Relaxed structures: HfZrTa2Te8

In HfZrTa2Te8, every Te atom was replaced by S or Se. Each began in the structure of HfZrTa2Te8, and the atoms and the lattice relaxed within its symmetry.

HfZrTa2Te8 (P2/m), unstable to distortion according to a learned potential, relaxed in PBE+D3(BJ) (VASP):
{"group": "P2/m", "cell": {"a": 6.498, "b": 3.743, "c": 13.179, "beta": 90.14}, "sites": [["Hf", "1h", 0.5, 0.5, 0.5], ["Ta", "1a", 0, 0, 0], ["Ta", "1e", 0.5, 0.5, 0], ["Te", "2m", 0.3335, 0, 0.1354], ["Te", "2m", 0.3352, 0, 0.6413], ["Te", "2n", 0.1664, 0.5, 0.8645], ["Te", "2n", 0.1684, 0.5, 0.3578], ["Zr", "1c", 0, 0, 0.5]]}

HfZrTa2S8 (P2/m), relaxed in PBE+D3(BJ) (VASP):
{"group": "P2/m", "cell": {"a": 6.008, "b": 3.47, "c": 11.493, "beta": 90.02}, "sites": [["Hf", "1h", 0.5, 0.5, 0.5], ["S", "2m", 0.3333, 0, 0.129], ["S", "2m", 0.3359, 0, 0.6324], ["S", "2n", 0.1666, 0.5, 0.871], ["S", "2n", 0.1693, 0.5, 0.3668], ["Ta", "1a", 0, 0, 0], ["Ta", "1e", 0.5, 0.5, 0], ["Zr", "1c", 0, 0, 0.5]]}
